Ti6GaSi (P-6m2)

The starting structure is a calculated one from the Alexandria database (agm005804794).

Our DFT code relaxed the cell in r2SCAN, with our DFT code's soft PAW datasets, plane waves to 500 eV, Gaussian smearing of 0.1 eV. A copy was also relaxed with the hybrid HSE06 (our DFT code), PBEsol (our DFT code) and the machine-learned potential PET-OMat-S.

Computing times, on virtual CPUs of a shared Intel Xeon server
Method | k-points | One run
r2SCAN (our DFT code) | 8×8×9 | 1.9 min on 1 CPU
r2SCAN (VASP) | 8×8×9 | not given
PBEsol (our DFT code) | 8×8×9 | 78 s on 1 CPU
OFR2 (VASP) | 8×8×9 | not given
r2SCAN+SOC (our DFT code) | 8×8×9 | 3.2 min on 2 CPUs
HSE06 (our DFT code) | 8×8×9 | 3.8 min on 8 CPUs
PET-OMat-S | n/a | under 1 s on 1 CPU
One run is the wall time to compute the 8-atom cell from scratch, at fixed geometry with those k-points, plus any analysis of its bands, orbitals and charges, which differs between methods.

HSE06 tends to make a metal's bands too wide and its moments too large, so a GGA is often nearer to measurement. The density of states is a broadened average over interpolated bands, and can be 20% or more from the value at the Fermi level itself.

The crystal is hexagonal (P-6m2). Its primitive cell in extended XYZ format, in Å:
8
Lattice="5.6553 0 0 -2.8277 4.8977 0 0 0 4.5619" pbc="T T T"
Si 0 3.265 2.281
Ti 1.365 2.477 0
Ti -1.365 2.477 0
Ti 0 4.841 0
Ti 4.272 0.799 2.281
Ti 1.383 0.799 2.281
Ti 2.828 3.3 2.281
Ga 0 0 0

At 0 K, PBEsol finds no imaginary vibration at the zone centre, though PET-OMat-S finds it unstable against strain.

Formation energy (eV/atom): r2SCAN gives −0.429, HSE06 gives −0.421, PBEsol gives −0.442, PET-OMat-S gives −0.397
Volume per atom (Å³): r2SCAN gives 15.79, HSE06 gives 15.70, PBEsol gives 15.39, PET-OMat-S gives 15.99
Bulk modulus (GPa): PBEsol gives 135
Density of states at E_F (states/eV per atom): r2SCAN gives 0.63, HSE06 gives 0.40, PBEsol gives 0.75
Shear modulus (GPa): PBEsol gives 29
Highest phonon at Γ (cm⁻¹): PBEsol gives 301, PET-OMat-S gives 321

It has no band gap in r2SCAN, and the states at the Fermi level are mainly Ti d. It has none in HSE06 either.